BeGeS3 (R3m)

This crystal was derived from ZnGeS3 (R3m; itself made from Sb2Te3 by substitution) by replacing Zn by Be.

How was it computed?
We optimised the atoms and lattice with plane-wave PBE+D3(BJ) in VASP, keeping the symmetry.

Computing times, on virtual CPUs of a shared server
Method | k-points | One run
PBE+D3(BJ) (VASP) | 11×11×11 | 2.4 min on 1 CPU
One run is the wall time to compute the 5-atom cell from scratch, at fixed geometry with those k-points, plus any analysis of its bands, orbitals and charges, which differs between methods.

The formation energy's elemental references include the S8 molecule. In PBE+D3(BJ), the valence edge lies off the points of symmetry and was only roughly located, which at times puts the hole mass 10% or more off.

What does the calculation predict?
Property | PBE+D3(BJ)
Band gap (eV) | 0.69
Formation energy (eV/atom) | −0.547
Volume per atom (Å³) | 18.58
Harmonic-mean electron mass (m_e) | 0.348
Harmonic-mean hole mass (m_e) | 0.55

In PBE+D3(BJ) the gap is indirect; the valence edge is mainly S p; the conduction edge is mainly S p and Ge s.

Where are the atoms?
The crystal is trigonal (R3m). Its primitive cell in POSCAR format:
BeGeS3
1.0
-3.4221 0 0
1.7111 -2.9636 0
1.7111 0.9879 9.1584
S Be Ge
3 1 1
Direct
0.4317 0.2159 0.6476
0.5339 0.7669 0.3008
0.9678 0.9839 0.9517
0.8669 0.4334 0.3003
0.1997 0.5998 0.7995

Be has 3 S at 1.98 Å; Ge has 6 S at 2.42 Å.